Relaxed structures: TaC

In TaC, every Ta atom was replaced by Ti, Zr or Nb. Each began in the structure of TaC, and the atoms and the lattice relaxed within its symmetry.

ZrC (Fm-3m), relaxed in AM05 (VASP):
{"group": "Fm-3m", "cell": {"a": 4.666}, "sites": [["C", "4b", 0, 0, 0.5], ["Zr", "4a", 0, 0, 0]]}

ZrC (Fm-3m), held on the lattice of TaC, relaxed in AM05 (VASP):
{"group": "Fm-3m", "cell": {"a": 4.435}, "sites": [["C", "4b", 0, 0, 0.5], ["Zr", "4a", 0, 0, 0]]}

ZrC (Fm-3m), held on the lattice of TaC, relaxed in r2SCAN (our DFT code):
{"group": "Fm-3m", "cell": {"a": 4.462}, "sites": [["C", "4b", 0, 0, 0.5], ["Zr", "4a", 0, 0, 0]]}
